Ge5Si2C7 (R3m)

The starting structure is that of C (Fd-3m), with 1/7 of the C replaced by Si and 5/14 of the C replaced by Ge in one ordered arrangement.

We optimised the atoms and lattice with plane-wave r2SCAN+rVV10 in VASP, keeping the symmetry.

Computing times, on virtual CPUs of a shared Intel Xeon server
Method | k-points | One run
r2SCAN+rVV10 (VASP) | 12×12×12 | 4.7 min on 16 CPUs
TM (VASP) | 12×12×12 | 8.4 min on 8 CPUs
One run is the wall time to compute the 14-atom cell from scratch, at fixed geometry with those k-points, plus any analysis of its bands, orbitals and charges, which differs between methods.

A machine-learned potential finds that this structure, once disturbed, distorts and gains at least 17 meV per atom. The formation energy's elemental references include diamond-cubic C. The density of states is a broadened average over interpolated bands, and can be 20% or more from the value at the Fermi level itself.

Formation energy (eV/atom): r2SCAN+rVV10 gives 0.590
Volume per atom (Å³): r2SCAN+rVV10 gives 11.93
Density of states within 0.4 eV of E_F (states/eV per atom): r2SCAN+rVV10 gives 0.16

It has no band gap in r2SCAN+rVV10.

In r2SCAN+rVV10 it is unstable against its elements.

The crystal is trigonal (R3m). Its primitive cell in POSCAR format:
Ge5Si2C7
1.0
1.4451 2.5029 0
-1.4451 2.5029 0
0 -1.6686 23.0875
C Si Ge
7 2 5
Direct
0.3283 0.3283 0.9848
0.3057 0.3057 0.9171
0.6317 0.6317 0.8951
0.1183 0.1183 0.355
0.4447 0.4447 0.3341
0.7407 0.7407 0.222
0.7185 0.7185 0.1555
0.0048 0.0048 0.0145
0.4176 0.4176 0.2528
0.6021 0.6021 0.8062
0.894 0.894 0.6821
0.8558 0.8558 0.5672
0.1484 0.1484 0.4451
0.0395 0.0395 0.1186